Relaxed structures from a DFT study of interstitial B in GeTe (R3m)

They can include metastable forms and reference structures, such as a clean host or a free molecule. Learned potentials proposed many of the starting structures, and made any amorphous part.

A periodic cell (BGe25Te25, charge +3), relaxed in r2SCAN+rVV10:
51
Lattice="0 0 -10.8076 10.4285 6.0209 -3.6025 0 -12.0418 -3.6025" pbc="T T T"
Ge 8.306 -4.886 -14.661
Ge 10.418 -1.201 -14.621
Ge 2.101 -8.464 -14.397
Te 6.255 -6.07 -12.969
Te 8.522 -2.519 -12.987
Te 4.208 -2.426 -12.994
Te 6.246 1.154 -12.996
Te 0.009 -9.671 -12.914
Te 2.099 -6.04 -12.915
Te 8.312 4.767 -12.92
Ge 4.402 -7.138 -11.117
Ge 10.376 3.391 -11.03
Ge 2.076 -3.667 -10.866
Ge 6.256 -3.634 -10.904
Ge 8.316 -0.094 -10.916
Ge 6.247 3.523 -10.897
Ge 4.211 -0.108 -10.81
Te 0.028 -11.901 -9.383
Te 1.927 -8.566 -9.363
Te 0.023 -4.823 -9.359
Te 4.221 -4.846 -9.394
Te 8.391 2.379 -9.385
Te 6.32 -1.256 -9.349
Te 2.13 -1.245 -9.325
Te 4.202 2.356 -9.31
Te 8.35 -4.859 -9.229
B 0.024 -9.66 -8.73
Ge 2.112 1.135 -7.42
Ge 2.071 -6.104 -7.299
Ge 4.093 -2.496 -7.312
Ge 6.239 1.159 -7.265
Ge 8.366 4.758 -7.306
Ge 6.159 -6.12 -7.246
Ge 8.264 -2.489 -7.213
Ge 10.394 1.219 -7.208
Ge 0.022 -9.671 -6.66
Te 2.079 -3.667 -5.79
Te 4.212 -0.045 -5.758
Te 6.298 3.6 -5.795
Te 4.164 -7.279 -5.737
Te 0.025 -7.191 -5.675
Te 6.235 -3.682 -5.719
Te 8.367 -0.012 -5.718
Ge 6.073 -1.2 -3.833
Ge 4.128 -4.855 -3.697
Ge 2.032 -1.257 -3.707
Ge 8.267 2.317 -3.708
Ge 4.134 2.366 -3.702
Ge 10.359 5.932 -3.607
Te 0.028 -2.405 -2.141
Te 2.175 1.135 -2.074

A periodic cell (BGe25Te25, charge +1), relaxed in r2SCAN+rVV10:
51
Lattice="0 0 -10.8076 10.4285 6.0209 -3.6025 0 -12.0418 -3.6025" pbc="T T T"
Te 10.222 -3.522 -16.237
Ge 8.396 -4.767 -14.468
Ge 6.209 -8.428 -14.433
Ge 10.379 -1.138 -14.399
Te 8.561 4.814 -13.053
Te 4.138 -9.605 -12.993
Te 2.044 -6.074 -12.991
Te 4.178 -2.401 -12.95
Te 6.276 1.236 -12.97
Te 10.422 -5.992 -12.906
Te 8.316 -2.371 -12.91
Te 6.201 -6.045 -12.848
Ge 4.273 -7.178 -10.972
Ge 4.13 0.029 -10.971
Ge 2.035 -10.811 -10.855
Ge 8.352 -7.143 -10.886
Ge 2.092 -3.732 -10.894
Ge 6.161 -3.535 -10.912
Ge 8.289 0.032 -10.878
Ge 10.397 3.615 -10.832
B 0.014 -0.853 -10.721
Te 1.952 -1.211 -9.517
Te 6.289 -8.366 -9.388
Te 8.348 -4.712 -9.395
Te 6.203 -1.138 -9.378
Te 2.086 -8.396 -9.343
Te 0.017 -4.784 -9.297
Te 4.188 -4.79 -9.326
Te 8.338 2.456 -9.344
Ge 0.132 -9.492 -7.457
Ge 6.354 -5.993 -7.343
Ge 4.163 -2.462 -7.254
Ge 10.413 1.141 -7.259
Ge 6.209 1.231 -7.29
Ge 2.11 -5.993 -7.25
Ge 8.255 -2.356 -7.193
Te 2.286 -10.704 -6.008
Te 4.211 -7.211 -5.77
Te 4.178 0.046 -5.754
Te 0.017 -7.145 -5.746
Te 2.109 -3.582 -5.722
Te 6.222 -3.594 -5.747
Te 8.331 0.072 -5.742
Ge 0.164 -10.897 -4.121
Ge 2.051 -8.517 -3.869
Ge 4.341 2.476 -3.897
Ge 6.22 -1.201 -3.665
Ge 4.128 -4.902 -3.638
Ge 2.078 -1.188 -3.633
Ge 8.349 2.344 -3.643
Te 0.016 -2.189 -1.924

A periodic cell (BGe25Te25, charge -1), relaxed in r2SCAN+rVV10:
51
Lattice="0 0 -10.8076 10.4285 6.0209 -3.6025 0 -12.0418 -3.6025" pbc="T T T"
Ge 8.136 -4.791 -14.555
Ge 10.411 -1.201 -14.432
Te 6.166 -5.969 -12.968
Te 0.056 -9.644 -12.918
Te 2.13 -6.015 -12.903
Te 4.29 -2.352 -12.909
Te 8.345 -2.226 -12.89
Te 6.336 1.316 -12.935
Te 8.451 4.875 -12.856
Te 9.724 -5.573 -12.469
Ge 6.169 -3.597 -10.986
Ge 2.102 -3.74 -10.927
Ge 4.203 -0.031 -10.944
Ge 8.374 0.04 -10.867
Ge 6.194 3.571 -10.92
Ge 4.067 -7.379 -10.845
Ge 8.278 -7.258 -10.76
Te 2.195 -1.177 -9.457
Te 4.215 -4.798 -9.371
Te 2.056 -8.538 -9.341
Te 0.09 -4.796 -9.347
Te 6.358 -1.116 -9.344
Te 4.233 2.435 -9.332
Te 8.463 2.6 -9.279
Te 8.326 -4.741 -9.172
Te 6.22 -8.426 -9.148
Ge 2.066 -6.225 -7.433
Ge 4.255 -2.483 -7.433
Ge 10.413 -6.005 -7.325
Ge 8.396 -2.442 -7.261
Ge 2.102 0.698 -7.278
Ge 6.373 1.243 -7.321
Ge 6.34 -6.051 -7.223
Ge 0.243 -2.335 -7.065
Ge 0.008 -9.574 -7.014
B 0.975 -0.616 -6.05
Te 2.282 -3.761 -5.86
Te 6.282 -3.486 -5.771
Te 4.368 0.057 -5.787
Te 4.229 -7.205 -5.701
Te 0.058 -7.033 -5.677
Te 8.438 0.11 -5.722
Ge 2.057 -1.327 -4.336
Ge 2.099 -8.581 -3.741
Ge 0.008 -4.789 -3.664
Ge 4.212 2.379 -3.701
Ge 8.325 2.426 -3.735
Ge 4.117 -4.868 -3.616
Ge 6.259 -1.204 -3.642
Te 0.1 -2.273 -2.302
Te 2.154 1.184 -2.137

A periodic cell (BGe25Te25, charge -1, atomic moments summing to 1.2 μB), relaxed in r2SCAN+rVV10:
51
Lattice="0 0 -10.8076 10.4285 6.0209 -3.6025 0 -12.0418 -3.6025" pbc="T T T"
Te 8.322 -7.236 -16.686
Ge 8.084 -4.764 -14.643
Ge 6.277 -1.277 -14.429
Te 6.126 -5.978 -13.035
Te 0.017 -9.678 -12.894
Te 4.198 -9.616 -12.908
Te 2.094 -5.955 -12.919
Te 8.483 -2.53 -12.946
Te 4.279 -2.371 -12.902
Te 6.326 1.192 -12.923
Ge 6.193 -3.596 -10.999
Ge 10.35 3.359 -11.044
Ge 0.03 -7.351 -10.912
Ge 4.143 -7.178 -10.878
Ge 2.034 -3.558 -10.87
Ge 6.139 3.541 -10.897
Ge 8.335 -0.106 -10.849
Ge 4.126 -0.027 -10.819
Ge 2.062 -10.847 -10.355
Te 8.45 -4.844 -9.46
Te 9.641 5.564 -9.502
Te 0.012 -4.882 -9.434
Te 4.189 -4.73 -9.414
Te 8.316 2.273 -9.427
Te 2.191 -8.278 -9.278
Te 2.051 -1.167 -9.297
Te 6.315 -1.228 -9.317
B 0.919 -11.494 -8.693
Ge 0.211 -9.912 -7.394
Ge 10.385 -6.041 -7.395
Ge 10.413 1.147 -7.391
Ge 6.206 -6.05 -7.335
Ge 8.363 -2.477 -7.273
Ge 4.082 -2.32 -7.314
Ge 6.28 1.152 -7.278
Ge 4.252 -9.585 -7.207
Ge 2.04 -5.961 -7.221
Ge 8.227 4.748 -7.162
Te 6.21 -3.573 -5.832
Te 8.423 -0.024 -5.812
Te 0.09 -7.15 -5.696
Te 4.199 -7.16 -5.717
Te 2.052 -3.434 -5.748
Te 4.354 0.008 -5.673
Te 6.168 3.561 -5.603
Te 2.232 -10.75 -5.534
Ge 1.947 -0.845 -3.796
Ge 8.295 2.378 -3.729
Ge 2.037 -8.446 -3.605
Ge 4.077 -4.771 -3.644
Te 0.029 -2.295 -2.25

A periodic cell (BGe25Te25, charge -3), relaxed in r2SCAN+rVV10:
51
Lattice="0 0 -10.8076 10.4285 6.0209 -3.6025 0 -12.0418 -3.6025" pbc="T T T"
Te 10.37 -3.654 -16.471
Te 8.384 -7.174 -15.555
Ge 8.33 -4.636 -14.571
Ge 10.355 -1.3 -14.614
Te 2.099 -6.04 -12.98
Te 4.207 -2.355 -12.942
Te 8.381 -2.215 -12.86
Te 6.29 1.304 -12.891
Te 10.424 1.327 -12.919
Te 4.101 -9.667 -12.8
Te 6.206 -6.012 -12.818
Ge 4.166 -7.271 -11.06
Ge 6.141 -3.643 -10.954
Ge 4.182 -0.038 -11.006
Ge 8.223 0.035 -11.04
Ge 2.081 -10.831 -10.897
Ge 2.088 -3.631 -10.851
Ge 6.149 3.542 -10.853
Te 8.38 -4.755 -9.451
Te 4.17 -4.78 -9.356
Te 6.252 -1.181 -9.388
Te 2.099 -8.411 -9.303
Te 2.054 -1.215 -9.329
Te 0.083 -11.979 -9.232
Te 8.343 2.369 -9.228
Ge 6.725 -6.207 -7.602
Ge 0.089 -9.662 -7.461
Ge 4.073 -2.448 -7.423
Ge 10.367 1.077 -7.378
Ge 6.181 1.171 -7.42
Ge 8.32 4.792 -7.432
Ge 2.039 -6.044 -7.268
Ge 0.046 -2.569 -7.282
Ge 8.321 -2.417 -7.237
Te 6.223 3.585 -5.872
Te 8.375 -0.015 -5.788
Te 0.046 -7.208 -5.733
Te 2.277 -3.651 -5.665
Te 6.341 -3.652 -5.707
Te 4.191 0.016 -5.696
Te 4.206 -7.242 -5.627
Ge 2.16 -8.357 -3.871
Ge 8.399 2.786 -3.919
Ge 10.088 5.762 -3.941
Ge 4.143 -4.936 -3.786
Ge 2.091 -1.149 -3.824
Ge 4.066 2.334 -3.753
Ge 6.214 -1.242 -3.705
B 8.351 4.766 -3.278
Te 0.077 -2.407 -2.257
Te 2.093 1.209 -2.172

A periodic cell (BGe25Te25, charge -2, atomic moments summing to 0.6 μB), relaxed in r2SCAN+rVV10:
51
Lattice="0 0 -10.8076 10.4285 6.0209 -3.6025 0 -12.0418 -3.6025" pbc="T T T"
Te 10.375 -3.662 -16.477
Te 8.358 -7.183 -15.561
Ge 8.346 -4.609 -14.577
Ge 10.351 -1.314 -14.609
Te 2.095 -6.022 -12.986
Te 4.21 -2.35 -12.952
Te 8.369 -2.221 -12.867
Te 6.314 1.331 -12.917
Te 10.418 1.336 -12.946
Te 4.088 -9.672 -12.8
Te 6.216 -6.004 -12.833
Ge 4.166 -7.254 -11.047
Ge 8.313 -7.239 -11.025
Ge 6.139 -3.671 -10.964
Ge 8.229 0.029 -10.987
Ge 2.087 -10.831 -10.905
Ge 2.078 -3.634 -10.853
Ge 4.14 -0.04 -10.947
Ge 6.133 3.537 -10.849
Te 4.162 -4.786 -9.375
Te 8.38 -4.754 -9.444
Te 6.258 -1.174 -9.394
Te 2.1 -8.386 -9.305
Te 2.055 -1.193 -9.331
Te 0.08 -11.977 -9.239
Te 8.343 2.383 -9.246
Ge 6.71 -6.242 -7.632
Ge 0.084 -9.665 -7.462
Ge 4.084 -2.458 -7.373
Ge 10.358 1.073 -7.39
Ge 6.195 1.15 -7.432
Ge 4.069 -9.688 -7.335
Ge 2.062 -6.048 -7.258
Ge 0.035 -2.558 -7.289
Ge 8.319 -2.449 -7.224
Te 6.228 3.595 -5.871
Te 2.094 -10.82 -5.782
Te 8.388 0.002 -5.791
Te 0.057 -7.194 -5.738
Te 6.345 -3.652 -5.715
Te 2.292 -3.636 -5.652
Te 4.201 0.021 -5.722
Te 4.204 -7.238 -5.641
Ge 10.117 5.72 -3.967
Ge 2.173 -8.366 -3.869
Ge 4.129 -4.914 -3.752
Ge 2.093 -1.162 -3.835
Ge 8.384 2.707 -3.849
Ge 6.205 -1.227 -3.692
B 8.365 4.749 -3.289
Te 0.068 -2.387 -2.269

A periodic cell (BGe25Te25, atomic moments summing to 0.6 μB), relaxed in r2SCAN+rVV10:
51
Lattice="0 0 -10.8076 10.4285 6.0209 -3.6025 0 -12.0418 -3.6025" pbc="T T T"
Te 8.446 -7.151 -16.471
Ge 8.116 -4.776 -14.578
Ge 6.208 -8.455 -14.516
Ge 10.419 -1.205 -14.433
Te 6.167 -5.969 -12.996
Te 6.343 1.303 -12.986
Te 0.08 -9.637 -12.913
Te 2.122 -5.999 -12.923
Te 4.274 -2.363 -12.93
Te 8.334 -2.227 -12.903
Te 9.741 -5.559 -12.464
Ge 6.19 -3.586 -10.957
Ge 2.113 -3.727 -10.923
Ge 4.217 -0.04 -10.914
Ge 8.371 0.046 -10.868
Ge 4.072 -7.374 -10.835
Ge 8.275 -7.258 -10.779
Te 2.201 -1.182 -9.45
Te 0.093 -4.793 -9.35
Te 4.214 -4.792 -9.373
Te 2.056 -8.558 -9.347
Te 6.356 -1.128 -9.347
Te 4.239 2.441 -9.349
Te 8.45 2.598 -9.298
Te 6.215 -8.427 -9.187
Te 8.335 -4.743 -9.18
Ge 2.083 -6.221 -7.415
Ge 4.217 -2.478 -7.415
Ge 10.416 -5.979 -7.304
Ge 6.366 1.228 -7.297
Ge 6.331 -6.056 -7.242
Ge 8.407 -2.463 -7.241
Ge 2.125 0.694 -7.243
Ge 0.213 -2.338 -7.067
Ge 0.015 -9.568 -7.001
B 0.975 -0.614 -6.024
Te 2.255 -3.751 -5.849
Te 6.287 -3.522 -5.777
Te 4.367 0.031 -5.79
Te 4.234 -7.213 -5.732
Te 0.049 -7.053 -5.687
Te 8.433 0.09 -5.719
Ge 2.034 -1.318 -4.221
Ge 2.114 -8.545 -3.722
Ge 0.002 -4.799 -3.657
Ge 6.257 -1.216 -3.653
Ge 4.201 2.398 -3.718
Ge 8.36 2.409 -3.712
Ge 4.111 -4.846 -3.631
Te 0.101 -2.272 -2.33
Te 2.15 1.189 -2.159

A periodic cell (BGe25Te25, charge +2, atomic moments summing to 0.5 μB), relaxed in r2SCAN+rVV10:
51
Lattice="0 0 -10.8076 10.4285 6.0209 -3.6025 0 -12.0418 -3.6025" pbc="T T T"
Ge 8.225 -4.93 -14.617
Ge 2.121 -8.452 -14.428
Te 8.517 -2.519 -12.995
Te 4.216 -2.426 -13.005
Te 6.251 1.161 -12.999
Te 0.019 -9.667 -12.914
Te 6.217 -6.093 -12.942
Te 2.115 -6.039 -12.919
Te 8.322 4.77 -12.923
Ge 0.032 -7.229 -11.031
Ge 4.252 -7.225 -11.033
Ge 10.384 3.427 -11.02
Ge 2.082 -3.664 -10.859
Ge 6.246 -3.655 -10.904
Ge 8.329 -0.097 -10.923
Ge 6.253 3.555 -10.925
Ge 4.214 -0.094 -10.815
Ge 10.421 -3.665 -10.272
Te 0.026 -11.905 -9.395
Te 1.94 -8.559 -9.382
Te 4.212 -4.851 -9.377
Te 0.031 -4.819 -9.356
Te 6.325 -1.257 -9.351
Te 8.394 2.389 -9.394
Te 2.137 -1.242 -9.339
Te 4.21 2.374 -9.318
Te 8.315 -4.877 -9.177
B 0.013 -9.67 -8.738
Ge 2.135 1.167 -7.428
Ge 2.078 -6.104 -7.296
Ge 6.191 -6.103 -7.266
Ge 4.099 -2.498 -7.322
Ge 6.249 1.161 -7.259
Ge 8.342 4.76 -7.3
Ge 8.28 -2.504 -7.228
Ge 10.41 1.216 -7.213
Te 2.086 -3.665 -5.794
Te 4.224 -0.044 -5.752
Te 6.289 3.596 -5.774
Te 4.172 -7.273 -5.715
Te 0.024 -7.191 -5.673
Te 6.243 -3.676 -5.718
Te 8.375 -0.002 -5.736
Ge 6.112 -1.216 -3.817
Ge 4.16 -4.865 -3.72
Ge 2.03 -1.237 -3.718
Ge 8.268 2.322 -3.718
Ge 4.137 2.372 -3.694
Ge 10.355 5.951 -3.625
Te 0.026 -2.397 -2.146
Te 2.17 1.137 -2.07

A periodic cell (BGe25Te25, charge +3), relaxed in r2SCAN+rVV10:
51
Lattice="0 0 -10.8076 10.4285 6.0209 -3.6025 0 -12.0418 -3.6025" pbc="T T T"
Te 8.334 -7.176 -16.609
Ge 6.271 -8.365 -14.46
Ge 8.28 -4.894 -14.464
Ge 10.379 -1.437 -14.546
Ge 2.088 -8.458 -14.399
Ge 4.163 -4.863 -14.363
Ge 6.255 -1.238 -14.413
Te 0.026 -9.624 -12.9
Te 6.282 -6.003 -12.886
Te 8.391 -2.436 -12.894
Te 6.273 1.215 -12.893
Te 2.124 -6.017 -12.848
Te 4.208 -2.403 -12.836
Ge 2.092 -3.661 -10.966
Ge 4.422 0.154 -11.041
Ge 8.4 -0.001 -10.851
Ge 4.061 -7.264 -10.836
Ge 6.22 -3.578 -10.805
Ge 10.379 -3.584 -10.758
Ge 8.25 -7.261 -10.747
Te 0.034 -4.844 -9.395
Te 2.086 -1.205 -9.352
Te 2.077 -8.487 -9.306
Te 4.187 -4.791 -9.302
Te 6.33 -1.144 -9.318
Te 4.258 2.446 -9.323
Te 6.234 -8.44 -9.236
Te 8.358 -4.782 -9.249
Te 8.553 2.531 -9.227
Ge 0.001 -2.401 -8.338
Ge 10.382 -5.971 -7.373
Ge 1.98 -6.016 -7.258
Ge 6.026 -5.931 -7.342
Ge 4.141 -9.603 -7.213
Ge 8.25 -2.464 -7.231
Ge 4.072 -2.36 -7.243
Ge 2.069 1.105 -7.234
Ge 6.188 1.172 -7.177
Ge 10.338 1.154 -7.149
B 0.025 -2.389 -6.293
Te 0.027 -7.207 -5.68
Te 4.174 -7.168 -5.689
Te 6.207 -3.587 -5.705
Te 1.967 -3.509 -5.692
Te 0.028 -0.155 -5.684
Te 4.19 0.011 -5.663
Te 2.111 -10.805 -5.63
Te 8.321 -0.01 -5.637
Ge 8.303 2.405 -3.81
Ge 2.104 -1.18 -3.528
Te 0.01 -2.402 -2.042

A periodic cell (BGe25Te25, charge +3), relaxed in r2SCAN+rVV10:
51
Lattice="0 0 -10.8076 10.4285 6.0209 -3.6025 0 -12.0418 -3.6025" pbc="T T T"
Te 8.347 -7.218 -16.547
Ge 6.23 -8.369 -14.479
Ge 2.149 -9.217 -14.41
Ge 8.328 -4.843 -14.395
Ge 10.415 -1.233 -14.385
Ge 10.406 5.915 -14.412
Te 2.141 -6.035 -13.344
Te 4.229 -2.41 -12.952
Te 0.055 -9.72 -12.911
Te 6.29 -5.988 -12.919
Te 8.378 -2.413 -12.901
Te 6.312 1.211 -12.901
Ge 2.095 -3.572 -10.856
Ge 8.267 0.146 -10.944
Ge 10.401 3.653 -10.875
Ge 4.217 -7.236 -10.816
Ge 8.341 -7.219 -10.82
Ge 6.312 -3.591 -10.834
Ge 4.253 -0.124 -10.829
Te 8.335 2.469 -9.372
Te 2.127 -8.454 -9.288
Te 0.043 -4.814 -9.325
Te 4.216 -4.817 -9.313
Te 8.395 -4.806 -9.298
Te 2.153 -1.256 -9.323
Te 6.366 -1.187 -9.332
Te 4.272 2.314 -9.307
Ge 2.155 -5.881 -7.43
Ge 6.481 -5.803 -7.436
Ge 0.121 -9.562 -7.287
Ge 4.236 -2.358 -7.267
Ge 8.43 -2.346 -7.279
Ge 10.344 1.292 -7.32
Ge 4.139 -9.605 -7.223
Ge 2.095 1.153 -7.177
Ge 6.314 1.173 -7.161
Te 2.155 -3.528 -5.79
Te 6.382 -3.541 -5.785
Te 0.219 -7.17 -5.712
Te 4.064 -7.182 -5.675
Te 0.029 0.002 -5.702
Te 4.24 0.003 -5.69
Te 8.421 0.031 -5.719
Te 6.295 3.632 -5.685
B 2.154 -7.325 -4.42
Ge 4.285 -4.715 -3.738
Ge 2.091 -1.366 -3.704
Ge 6.275 -1.187 -3.635
Ge 8.322 2.417 -3.622
Te 2.132 1.148 -2.154
Te 0.052 -2.429 -2.141

A periodic cell (BGe25Te25, charge +2, atomic moments summing to 0.6 μB), relaxed in r2SCAN+rVV10:
51
Lattice="0 0 -10.8076 10.4285 6.0209 -3.6025 0 -12.0418 -3.6025" pbc="T T T"
Ge 6.339 -8.367 -14.462
Ge 10.323 -1.122 -14.504
Ge 2.058 -8.436 -14.366
Ge 8.386 -4.851 -14.425
Ge 4.177 -4.756 -14.374
Te 6.277 1.256 -13.322
Te 0.02 -9.616 -12.878
Te 4.197 -9.583 -12.876
Te 2.136 -5.962 -12.89
Te 6.31 -6.002 -12.889
Te 4.245 -2.354 -12.9
Te 8.382 -2.359 -12.932
Te 8.384 4.809 -12.859
Ge 4.228 -7.253 -10.863
Ge 2.133 -3.619 -10.835
Ge 6.284 -3.626 -10.823
Ge 10.379 -3.628 -10.771
Ge 4.155 0.012 -10.785
Ge 8.414 -0.024 -10.85
Te 2.094 -8.329 -9.397
Te 0.051 -12.001 -9.277
Te 0.054 -4.759 -9.321
Te 4.236 -4.765 -9.293
Te 8.362 -4.808 -9.321
Te 2.118 -1.168 -9.292
Te 6.308 -1.162 -9.32
Te 8.391 2.459 -9.302
Ge 6.415 1.212 -7.422
Ge 8.596 4.868 -7.409
Ge 4.277 -2.517 -7.312
Ge 8.375 -2.455 -7.264
Ge 0.068 -2.351 -7.253
Ge 2.231 1.284 -7.3
Ge 3.47 -9.227 -7.19
Ge 6.31 -6.087 -7.245
Ge 2.069 -5.898 -7.214
Te 6.319 -3.643 -5.755
Te 8.445 0.03 -5.777
Te 0.024 -7.149 -5.711
Te 4.176 -7.106 -5.695
Te 2.175 -3.51 -5.712
Te 4.332 0.165 -5.682
Te 6.264 3.513 -5.665
Te 1.994 -10.82 -5.562
B 5.163 1.941 -4.39
Ge 0.073 -4.798 -3.652
Ge 6.314 -1.328 -3.694
Ge 8.497 2.438 -3.706
Ge 2.169 -1.174 -3.637
Te 0.112 -2.348 -2.153
Ge 0.019 0 -0.009

A periodic cell (BGe25Te25, charge +2, atomic moments summing to 0.6 μB), relaxed in r2SCAN+rVV10:
51
Lattice="0 0 -10.8076 10.4285 6.0209 -3.6025 0 -12.0418 -3.6025" pbc="T T T"
Ge 6.292 -8.375 -14.432
Ge 8.346 -4.876 -14.444
Ge 10.365 -1.254 -14.437
Ge 6.21 -1.218 -14.355
Te 6.311 1.255 -13.003
Te 8.462 4.806 -12.956
Te 0.037 -9.664 -12.934
Te 4.183 -9.515 -12.935
Te 2.095 -6.047 -12.923
Te 6.302 -6.034 -12.92
Te 8.36 -2.447 -12.906
Te 10.426 1.141 -12.911
Te 4.181 -2.373 -12.706
Ge 4.179 0.808 -11.386
Ge 10.276 -3.573 -10.89
Ge 8.256 -0.009 -10.914
Ge 4.134 -7.238 -10.787
Ge 2.057 -3.788 -10.794
Ge 6.275 -3.791 -10.793
Ge 10.396 3.532 -10.803
B 4.179 -1.099 -10.645
Te 2.299 -1.359 -9.386
Te 6.117 -1.314 -9.448
Te 2.099 -8.469 -9.316
Te 4.211 -4.899 -9.252
Te 8.394 -4.864 -9.29
Te 10.363 -1.212 -9.342
Te 8.356 2.384 -9.307
Ge 4.186 -9.571 -7.403
Ge 8.38 4.761 -7.254
Ge 2.023 -6.066 -7.218
Ge 6.276 -6.046 -7.195
Ge 4.134 -2.505 -7.151
Ge 8.351 -2.519 -7.184
Ge 2.1 1.138 -7.205
Ge 6.224 1.156 -7.201
Ge 10.363 1.153 -7.214
Te 2.079 -10.787 -5.832
Te 4.198 -7.215 -5.705
Te 2.09 -3.66 -5.673
Te 6.303 -3.66 -5.667
Te 0.031 -0.063 -5.689
Te 4.177 -0.045 -5.657
Te 8.347 -0.041 -5.674
Te 6.281 3.567 -5.702
Ge 8.473 2.451 -3.77
Ge 1.996 -8.379 -3.657
Ge 4.147 -4.957 -3.644
Ge 2.083 -1.236 -3.627
Te 0.01 -2.457 -2.088
Ge 0.089 -0.037 -0.071

A periodic cell (BGe25Te25, charge +1), relaxed in r2SCAN+rVV10:
51
Lattice="0 0 -10.8076 10.4285 6.0209 -3.6025 0 -12.0418 -3.6025" pbc="T T T"
Te 10.409 -3.607 -16.577
Ge 10.304 -1.176 -14.505
Ge 8.278 -4.819 -14.441
Te 10.413 -6.005 -12.962
Te 2.095 -6.019 -12.939
Te 6.263 -6.009 -12.92
Te 4.19 -2.374 -12.949
Te 8.312 -2.36 -12.923
Te 10.354 1.208 -12.939
Te 8.309 4.748 -12.945
Te 4.116 -9.62 -12.813
B 6.276 1.24 -11.627
Ge 4.123 -7.235 -10.877
Ge 8.329 -7.198 -10.899
Ge 6.234 -3.717 -10.896
Ge 2.005 -3.65 -10.793
Ge 10.415 -3.643 -10.831
Ge 4.547 0.221 -10.823
Ge 8.034 0.172 -10.734
Ge 6.245 3.274 -10.727
Te 2.02 -8.416 -9.423
Te 6.295 -8.388 -9.407
Te 4.168 -4.84 -9.372
Te 8.353 -4.813 -9.33
Te 2.014 -1.252 -9.276
Te 6.242 -1.261 -9.215
Te 8.398 2.441 -9.17
Ge 3.891 -9.523 -7.39
Ge 0.109 -2.343 -7.384
Ge 6.217 -6.139 -7.299
Ge 4.104 -2.449 -7.295
Ge 8.313 -2.444 -7.276
Ge 2.016 1.165 -7.293
Ge 6.251 1.202 -7.323
Ge 2.049 -6.079 -7.232
Te 6.242 -3.68 -5.82
Te 2.091 -3.638 -5.759
Te 4.113 -0.037 -5.82
Te 8.396 0.004 -5.809
Te 4.205 -7.29 -5.715
Te 0.015 -7.236 -5.715
Ge 8.54 2.524 -3.928
Ge 6.211 -1.504 -3.788
Ge 1.978 -8.393 -3.696
Ge 0.011 -4.847 -3.703
Ge 2.133 -1.174 -3.721
Ge 4.144 -4.82 -3.633
Ge 10.363 5.971 -3.592
Te 6.275 1.218 -2.933
Te 0.065 -2.379 -2.211
Te 2.132 1.198 -2.136

A periodic cell (BGe25Te25, charge +1), relaxed in r2SCAN+rVV10:
51
Lattice="0 0 -10.8076 10.4285 6.0209 -3.6025 0 -12.0418 -3.6025" pbc="T T T"
Te 10.338 -3.552 -16.935
Ge 4.177 -4.871 -14.412
Ge 6.211 -1.254 -14.355
Ge 8.307 -4.882 -14.34
Te 4.163 -9.602 -12.92
Te 4.134 -2.438 -12.857
Te 8.333 -2.401 -12.875
Te 6.282 1.236 -12.91
Te 8.391 4.817 -12.888
Te 2.043 -6.085 -12.781
Te 6.245 -6.041 -12.847
Ge 8.424 0.003 -10.986
Ge 0.091 -7.154 -10.916
Ge 6.426 -3.507 -10.935
Ge 4.053 0.067 -10.924
Ge 4.222 -7.181 -10.847
Ge 2.127 -3.667 -10.841
Ge 6.288 3.587 -10.829
Te 6.301 -1.034 -9.558
Te 2.081 -8.413 -9.286
Te 6.321 -8.35 -9.306
Te 0.035 -4.82 -9.308
Te 4.194 -4.802 -9.263
Te 8.414 -4.666 -9.259
Te 10.358 -1.317 -9.274
Te 2.113 -1.174 -9.325
Te 8.39 2.434 -9.3
B 9.188 -2.835 -7.974
Ge 0.131 -9.609 -7.398
Ge 2.316 -5.984 -7.403
Ge 7.376 -2.065 -7.253
Ge 2.154 1.144 -7.253
Ge 8.444 4.706 -7.296
Ge 6.31 -6.014 -7.194
Ge 0.051 -2.438 -7.202
Ge 6.239 1.309 -7.215
Ge 4.324 -2.494 -7.061
Te 4.224 -7.209 -5.737
Te 2.104 -3.633 -5.685
Te 0.034 -0.005 -5.694
Te 4.181 0.039 -5.696
Te 8.28 0.04 -5.73
Te 6.101 -3.764 -5.335
Ge 2.173 -8.428 -3.695
Ge 2.102 -1.289 -3.655
Ge 4.206 2.414 -3.656
Ge 0.037 -4.918 -3.627
Ge 8.341 2.426 -3.606
Te 2.131 1.228 -2.175
Te 0.029 -2.477 -2.137
Ge 0.046 -0.123 -0.07

A periodic cell (BGe25Te25, atomic moments summing to 0.6 μB), relaxed in r2SCAN+rVV10:
51
Lattice="0 0 -10.8076 10.4285 6.0209 -3.6025 0 -12.0418 -3.6025" pbc="T T T"
Te 8.305 -7.207 -16.514
Te 10.342 -3.656 -16.52
Ge 4.519 -4.656 -14.475
Ge 1.991 -8.516 -14.373
Ge 8.001 -4.635 -14.326
Ge 6.277 -1.652 -14.323
Te 2.001 -6.11 -12.859
Te 6.254 1.193 -12.886
Te 10.402 1.178 -12.923
Te 6.216 -6.11 -12.785
Te 4.103 -2.46 -12.788
Te 8.412 -2.412 -12.746
Ge 0.116 -7.196 -10.959
Ge 4.111 -7.293 -10.902
Ge 2.03 -3.69 -10.901
Ge 6.246 -3.653 -10.92
Ge 4.135 -0.05 -10.879
Ge 8.341 0.006 -10.895
Ge 6.218 3.474 -10.879
Te 4.113 -4.89 -9.41
Te 8.389 -4.853 -9.392
Te 2.014 -1.231 -9.416
Te 6.282 -1.202 -9.389
Te 4.151 2.342 -9.354
Te 2.082 -8.502 -9.322
Te 8.357 2.384 -9.316
Ge 8.517 -2.346 -7.517
Ge 6.225 -6.349 -7.399
Ge 3.903 -2.328 -7.399
Ge 0.035 -9.699 -7.289
Ge 2.134 -6.031 -7.337
Ge 10.305 -6.037 -7.288
Ge 6.215 1.051 -7.288
Ge 8.318 4.752 -7.273
Ge 0.001 -2.463 -7.224
Ge 2.051 1.101 -7.189
Ge 10.341 1.109 -7.172
Te 6.251 -3.653 -6.533
Te 0.062 -7.229 -5.8
Te 6.235 3.504 -5.812
Te 10.399 3.57 -5.75
Te 4.197 -7.22 -5.739
Te 2.134 -3.65 -5.738
Te 0.024 -0.056 -5.683
Te 4.205 -0.102 -5.705
Te 8.296 -0.11 -5.719
B 6.271 -3.64 -4.414
Ge 1.978 -1.219 -3.675
Ge 4.16 2.382 -3.623
Ge 8.27 2.368 -3.586
Te 2.108 1.175 -2.112
